Relaxed structures: Mn2Pt3Ni5

In Mn2Pt3Ni5, every Pt atom was replaced by Co or Pd. Each began in the structure of Mn2Pt3Ni5, and the atoms and the lattice relaxed within its symmetry.

Mn2Pt3Ni5 (P4/mmm), spin-polarized, relaxed in PBEsol (VASP):
{"group": "P4/mmm", "cell": {"a": 2.698, "c": 16.955}, "sites": [["Mn", "2g", 0, 0, 0.1975], ["Ni", "1d", 0.5, 0.5, 0.5], ["Ni", "2h", 0.5, 0.5, 0.1054], ["Ni", "2h", 0.5, 0.5, 0.2903], ["Pt", "1a", 0, 0, 0], ["Pt", "2g", 0, 0, 0.3966]]}

Mn2Co3Ni5 (P4/mmm), held on the lattice of Mn2Pt3Ni5, spin-polarized, relaxed in PBEsol (VASP):
{"group": "P4/mmm", "cell": {"a": 2.698, "c": 16.955}, "sites": [["Co", "1a", 0, 0, 0], ["Co", "2g", 0, 0, 0.4028], ["Mn", "2g", 0, 0, 0.2015], ["Ni", "1d", 0.5, 0.5, 0.5], ["Ni", "2h", 0.5, 0.5, 0.0957], ["Ni", "2h", 0.5, 0.5, 0.3076]]}
